Computed properties of Ta2BP (R-3m)

The starting structure is that of TaC (Fm-3m), with C replaced by equal parts of B and P in one ordered arrangement.

The DFT code relaxed the cell in PBEsol, with the DFT code's soft PAW datasets, plane waves to 420 eV, Gaussian smearing of 0.1 eV. A copy was also relaxed with the machine-learned potential SevenNet-l3i5.

Computing times, on virtual CPUs of a shared Intel Xeon (Granite Rapids) server
Method | k-points | One run
PBEsol | 13×13×13 | 39 s on 1 CPU
r2SCAN | 13×13×13 | 97 s on 1 CPU
SevenNet-l3i5 | n/a | under 1 s on 1 CPU
One run is the wall time to compute the 4-atom cell from scratch, at fixed geometry with those k-points, plus any analysis of its bands, orbitals and charges, which differs between methods.

The density of states is a broadened average over interpolated bands, and can be 20% or more from the value at the Fermi level itself. The formation energy's elemental references include orthorhombic P. The Fermi velocity is from interpolated bands, which at times puts it 10 to 20% too low.

The crystal is trigonal, R-3m (No. 166, hexagonal axes), with a = 3.333 Å, c = 17.282 Å. Its sites are B 3a (0, 0, 0); P 3b (0, 0, 1/2); Ta 6c (0, 0, 0.2642).

Property | Method and value
Formation energy (eV/atom) | PBEsol gives −0.689, SevenNet-l3i5 gives −0.718
Volume per atom (Å³) | PBEsol gives 13.86, SevenNet-l3i5 gives 14.15
Bulk modulus (GPa) | PBEsol gives 222, SevenNet-l3i5 gives 193
Density of states at E_F (states/eV per atom) | PBEsol gives 0.37
Shear modulus (GPa) | PBEsol gives 132, SevenNet-l3i5 gives 69
Debye temperature from elasticity (K) | PBEsol gives 455, SevenNet-l3i5 gives 334
Highest phonon at Γ (cm⁻¹) | PBEsol gives 640, SevenNet-l3i5 gives 577
Mean Fermi velocity (10⁵ m/s) | PBEsol gives 4.5

It has no band gap in PBEsol, and the states at the Fermi level are mainly Ta d.

At 0 K, PBEsol finds no imaginary vibration at the zone centre.